Computed properties of Co2NiRuSi8 (I4/mmm)

This crystal was built from CoNiSi4 (P4/mmm; itself made from NiSi2 by substitution) by replacing 50% of the Ni by Ru in an ordered pattern.

The geometry is from PBEsol (GPAW, 650 eV cutoff) under symmetry constraints. Values from the machine-learned potential PET-OMat-S and LDA (VASP) follow a separate relaxation.

Computing times, on virtual CPUs of a shared server
Method | k-points | One run
PBEsol (GPAW) | 7×7×7 | 1.8 min on 6 CPUs
LDA (VASP) | 7×7×7 | not given
SCAN (VASP) | 7×7×7 | not given
PET-OMat-S | n/a | under 1 s on 1 CPU
One run is the wall time to compute the 12-atom cell from scratch, at fixed geometry with those k-points, plus any analysis of its bands, orbitals and charges, which differs between methods.

The density of states is a broadened average over interpolated bands, and can be 20% or more from the value at the Fermi level itself. The properties listed below are for a state with no moment on Co or Ni.

The crystal is tetragonal (I4/mmm). Its primitive cell in extended XYZ format, in Å:
12
Lattice="-3.7974 3.7974 0 -3.7974 -3.7974 0 3.7974 0 5.5124" pbc="T T T"
Si -5.696 -0.043 1.317
Si -1.899 0.043 1.317
Si 1.899 -0.043 4.196
Si -1.899 0.043 4.196
Si -0.043 1.899 4.196
Si 0.043 -1.899 4.196
Si -3.84 -1.899 1.317
Si -3.755 1.899 1.317
Co 0 0 0
Co -3.797 0 0
Ru -1.899 -1.899 2.756
Ni -1.899 1.899 2.756

Formation energy (eV/atom): PBEsol gives −0.490, PET-OMat-S gives −0.393, LDA gives −0.520
Volume per atom (Å³): PBEsol gives 13.25, PET-OMat-S gives 13.62, LDA gives 12.98
Bulk modulus (GPa): PET-OMat-S gives 159
Density of states within 0.4 eV of E_F (states/eV per atom): PBEsol gives 0.36, LDA gives 0.35

It has no band gap in PBEsol. The tight-binding model GFN1-xTB disagrees on the volume per atom, giving 14.68 Å³.

At 0 K, PET-OMat-S finds no imaginary vibration in a supercell of 48 atoms.